Relaxed structures: InSiTe3

The amount of Tl in InSiTe3 was varied, by putting it in place of one Si atom in cells of 30 and 20 atoms. In each cell the atoms and the lattice relaxed.

InSiTe3 (P-31m), relaxed in LDA (CP2K):
{"group": "P-31m", "cell": {"a": 7.008, "c": 7.018}, "sites": [["In", "2c", "1/3", "2/3", 0], ["Si", "2e", 0, 0, 0.1632], ["Te", "6k", 0, 0.3407, 0.2696]]}

Tl substituting for Si in InSiTe3 (P-31m), 16.7% Tl, relaxed in r2SCAN+D3(BJ) (our DFT code):
{"group": "R3m", "cell": {"a": 12.392, "c": 21.459}, "sites": [["In", "18c", 0.0002, 0.3299, 0.6671], ["Si", "3a", 0, 0, 0.2803], ["Si", "3a", 0, 0, 0.388], ["Si", "3a", 0, 0, 0.6097], ["Si", "3a", 0, 0, 0.7173], ["Si", "3a", 0, 0, 0.9407], ["Te", "9b", 0.1085, 0.5542, 0.5796], ["Te", "9b", 0.1089, 0.5545, 0.2429], ["Te", "9b", 0.1092, 0.5546, 0.9127], ["Te", "9b", 0.2065, 0.413, 0.7566], ["Te", "9b", 0.2208, 0.4415, 0.0874], ["Te", "9b", 0.2218, 0.4436, 0.4195], ["Tl", "3a", 0, 0, 0.0653]]}

Tl substituting for Si in InSiTe3 (P-31m), 16.7% Tl, relaxed in rVV10 (our DFT code):
{"group": "R3m", "cell": {"a": 12.639, "c": 21.328}, "sites": [["In", "18c", 0.0002, 0.3302, 0.667], ["Si", "3a", 0, 0, 0.2787], ["Si", "3a", 0, 0, 0.3887], ["Si", "3a", 0, 0, 0.6082], ["Si", "3a", 0, 0, 0.7179], ["Si", "3a", 0, 0, 0.9408], ["Te", "9b", 0.11, 0.555, 0.2397], ["Te", "9b", 0.1102, 0.5551, 0.9096], ["Te", "9b", 0.1102, 0.5551, 0.5771], ["Te", "9b", 0.2057, 0.4114, 0.7598], ["Te", "9b", 0.2215, 0.4429, 0.0903], ["Te", "9b", 0.222, 0.111, 0.7551], ["Tl", "3a", 0, 0, 0.069]]}

Tl substituting for Si in InSiTe3 (P-31m), 16.7% Tl, relaxed in r2SCAN+D3(BJ)-ATM (our DFT code):
{"group": "R3m", "cell": {"a": 12.407, "c": 21.578}, "sites": [["In", "18c", 0.0002, 0.3299, 0.6672], ["Si", "3a", 0, 0, 0.2805], ["Si", "3a", 0, 0, 0.3877], ["Si", "3a", 0, 0, 0.61], ["Si", "3a", 0, 0, 0.717], ["Si", "3a", 0, 0, 0.9408], ["Te", "9b", 0.1085, 0.5543, 0.58], ["Te", "9b", 0.109, 0.5545, 0.2435], ["Te", "9b", 0.1093, 0.5547, 0.9132], ["Te", "9b", 0.2066, 0.4131, 0.7561], ["Te", "9b", 0.2208, 0.4417, 0.087], ["Te", "9b", 0.2219, 0.4438, 0.419], ["Tl", "3a", 0, 0, 0.0649]]}

Tl substituting for Si in InSiTe3 (P-31m), 16.7% Tl, relaxed in HSE06+D3(BJ) (our DFT code):
{"group": "R3m", "cell": {"a": 12.191, "c": 20.538}, "sites": [["In", "18c", 0.0002, 0.3306, 0.6666], ["Si", "3a", 0, 0, 0.2774], ["Si", "3a", 0, 0, 0.3891], ["Si", "3a", 0, 0, 0.6082], ["Si", "3a", 0, 0, 0.7198], ["Si", "3a", 0, 0, 0.9419], ["Te", "9b", 0.1073, 0.5536, 0.2397], ["Te", "9b", 0.1073, 0.5536, 0.9086], ["Te", "9b", 0.1077, 0.5539, 0.5764], ["Te", "9b", 0.2055, 0.411, 0.7602], ["Te", "9b", 0.2199, 0.4398, 0.09], ["Te", "9b", 0.2208, 0.4415, 0.423], ["Tl", "3a", 0, 0, 0.0703]]}

Tl substituting for Si in InSiTe3 (P-31m), 16.7% Tl, relaxed in LDA (CP2K):
{"group": "R3m", "cell": {"a": 12.282, "c": 20.904}, "sites": [["In", "18c", 0.0001, 0.3305, 0.6666], ["Si", "3a", 0, 0, 0.2793], ["Si", "3a", 0, 0, 0.389], ["Si", "3a", 0, 0, 0.6079], ["Si", "3a", 0, 0, 0.7174], ["Si", "3a", 0, 0, 0.9432], ["Te", "9b", 0.1075, 0.5537, 0.2401], ["Te", "9b", 0.108, 0.554, 0.9103], ["Te", "9b", 0.1081, 0.554, 0.5779], ["Te", "9b", 0.2054, 0.4108, 0.7589], ["Te", "9b", 0.2202, 0.4403, 0.0898], ["Te", "9b", 0.2212, 0.4424, 0.421], ["Tl", "3a", 0, 0, 0.0693]]}

Tl substituting for Si in InSiTe3 (P-31m), 25% Tl, spin-polarized, relaxed in r2SCAN+D3(BJ) (our DFT code):
{"group": "P31m", "cell": {"a": 7.13, "c": 14.534}, "sites": [["In", "2b", "1/3", "2/3", 0.501], ["In", "2b", "1/3", "2/3", 0.9951], ["Si", "1a", 0, 0, 0.4234], ["Si", "1a", 0, 0, 0.5821], ["Si", "1a", 0, 0, 0.9137], ["Te", "3c", 0, 0.3382, 0.6311], ["Te", "3c", 0, 0.3885, 0.1302], ["Te", "3c", 0, 0.6636, 0.8648], ["Te", "3c", 0, 0.664, 0.3719], ["Tl", "1a", 0, 0, 0.0947]]}

Tl substituting for Si in InSiTe3 (P-31m), 25% Tl, spin-polarized, relaxed in rVV10 (our DFT code):
{"group": "P31m", "cell": {"a": 7.264, "c": 14.391}, "sites": [["In", "2b", "1/3", "2/3", 0.501], ["In", "2b", "1/3", "2/3", 0.9928], ["Si", "1a", 0, 0, 0.4225], ["Si", "1a", 0, 0, 0.585], ["Si", "1a", 0, 0, 0.9135], ["Te", "3c", 0, 0.337, 0.6366], ["Te", "3c", 0, 0.3905, 0.1349], ["Te", "3c", 0, 0.6655, 0.8585], ["Te", "3c", 0, 0.6661, 0.3674], ["Tl", "1a", 0, 0, 0.0992]]}

Tl substituting for Si in InSiTe3 (P-31m), 25% Tl, spin-polarized, relaxed in r2SCAN+D3(BJ)-ATM (our DFT code):
{"group": "P31m", "cell": {"a": 7.139, "c": 14.625}, "sites": [["In", "2b", "1/3", "2/3", 0.501], ["In", "2b", "1/3", "2/3", 0.9952], ["Si", "1a", 0, 0, 0.4238], ["Si", "1a", 0, 0, 0.5815], ["Si", "1a", 0, 0, 0.914], ["Te", "3c", 0, 0.3379, 0.6303], ["Te", "3c", 0, 0.3884, 0.1295], ["Te", "3c", 0, 0.6637, 0.8656], ["Te", "3c", 0, 0.6641, 0.3727], ["Tl", "1a", 0, 0, 0.0941]]}

Tl substituting for Si in InSiTe3 (P-31m), 25% Tl, spin-polarized, relaxed in LDA (CP2K):
{"group": "P31m", "cell": {"a": 7.053, "c": 14.112}, "sites": [["In", "2b", "1/3", "2/3", 0.5019], ["In", "2b", "1/3", "2/3", 0.9915], ["Si", "1a", 0, 0, 0.4231], ["Si", "1a", 0, 0, 0.5852], ["Si", "1a", 0, 0, 0.9156], ["Te", "3c", 0, 0.3406, 0.6365], ["Te", "3c", 0, 0.3918, 0.1328], ["Te", "3c", 0, 0.6619, 0.3689], ["Te", "3c", 0, 0.6629, 0.8587], ["Tl", "1a", 0, 0, 0.0989]]}
